Relaxed structures: Pb4Se3S

In Pb4Se3S, one Pb atom in 16 (next to 6 Se) was replaced by In, Sb or Bi. All runs used one cell of 32 atoms, in which the atoms and the lattice relaxed.

In substituting for Pb (next to 6 Se) in Pb4Se3S (Pm-3m), 1 in 16, spin-polarized, relaxed in PBEsol (GPAW):
{"group": "Im-3m", "cell": {"a": 12.061}, "sites": [["In", "2a", 0, 0, 0], ["Pb", "6b", 0, 0, 0.5], ["Pb", "24h", 0, 0.2497, 0.2497], ["S", "8c", 0.25, 0.25, 0.25], ["Se", "12d", 0, 0.25, 0.5], ["Se", "12e", 0, 0, 0.2441]]}

Bi substituting for Pb (next to 6 Se) in Pb4Se3S (Pm-3m), 1 in 16, relaxed in PBEsol (GPAW):
{"group": "Im-3m", "cell": {"a": 12.089}, "sites": [["Bi", "2a", 0, 0, 0], ["Pb", "6b", 0, 0, 0.5], ["Pb", "24h", 0, 0.2507, 0.2507], ["S", "8c", 0.25, 0.25, 0.25], ["Se", "12d", 0, 0.25, 0.5], ["Se", "12e", 0, 0, 0.2458]]}
